Relaxed structures: Al5P3As2

In Al5P3As2, every P atom was replaced by N or Sb. Each began in the structure of Al5P3As2, and the atoms and the lattice relaxed within its symmetry.

Al5P3As2 (C2), relaxed in PBEsol (VASP):
{"group": "C2", "cell": {"a": 12.413, "b": 5.554, "c": 8.778, "beta": 134.98}, "sites": [["Al", "2a", 0, 0.3846, 0], ["Al", "4c", 0.0932, 0.9001, 0.7912], ["Al", "4c", 0.1976, 0.4074, 0.5933], ["As", "4c", 0.2, 0.6501, 0.1018], ["P", "2b", 0, 0.6499, 0.5], ["P", "4c", 0.1021, 0.15, 0.3037]]}

Al5P3As2 (C2), relaxed in LDA (GPAW):
{"group": "C2", "cell": {"a": 12.328, "b": 5.515, "c": 8.718, "beta": 134.98}, "sites": [["Al", "2a", 0, 0.3853, 0], ["Al", "4c", 0.0935, 0.9001, 0.7916], ["Al", "4c", 0.1977, 0.4071, 0.5935], ["As", "4c", 0.2001, 0.6501, 0.1018], ["P", "2b", 0, 0.6499, 0.5], ["P", "4c", 0.102, 0.15, 0.3035]]}

Al5Sb3As2 (C2), relaxed in PBEsol (VASP):
{"group": "C2", "cell": {"a": 13.324, "b": 5.972, "c": 9.427, "beta": 134.87}, "sites": [["Al", "2a", 0, 0.4327, 0], ["Al", "4c", 0.1144, 0.9006, 0.8186], ["Al", "4c", 0.2054, 0.3824, 0.6154], ["As", "4c", 0.199, 0.6497, 0.0944], ["Sb", "2b", 0, 0.6505, 0.5], ["Sb", "4c", 0.0961, 0.1506, 0.2922]]}

Al5Sb3As2 (C2), relaxed in LDA (GPAW):
{"group": "C2", "cell": {"a": 13.191, "b": 5.912, "c": 9.333, "beta": 134.88}, "sites": [["Al", "2a", 0, 0.4315, 0], ["Al", "4c", 0.114, 0.9006, 0.8179], ["Al", "4c", 0.2052, 0.3831, 0.6148], ["As", "4c", 0.199, 0.6498, 0.0946], ["Sb", "2b", 0, 0.6504, 0.5], ["Sb", "4c", 0.0961, 0.1506, 0.2925]]}

Al5Sb3As2 (C2), relaxed in HSE06 (VASP):
{"group": "C2", "cell": {"a": 13.323, "b": 5.97, "c": 9.427, "beta": 134.88}, "sites": [["Al", "2a", 0, 0.4318, 0], ["Al", "4c", 0.1143, 0.9006, 0.8184], ["Al", "4c", 0.2054, 0.3829, 0.6153], ["As", "4c", 0.199, 0.6499, 0.0946], ["Sb", "2b", 0, 0.6503, 0.5], ["Sb", "4c", 0.0961, 0.1506, 0.2926]]}
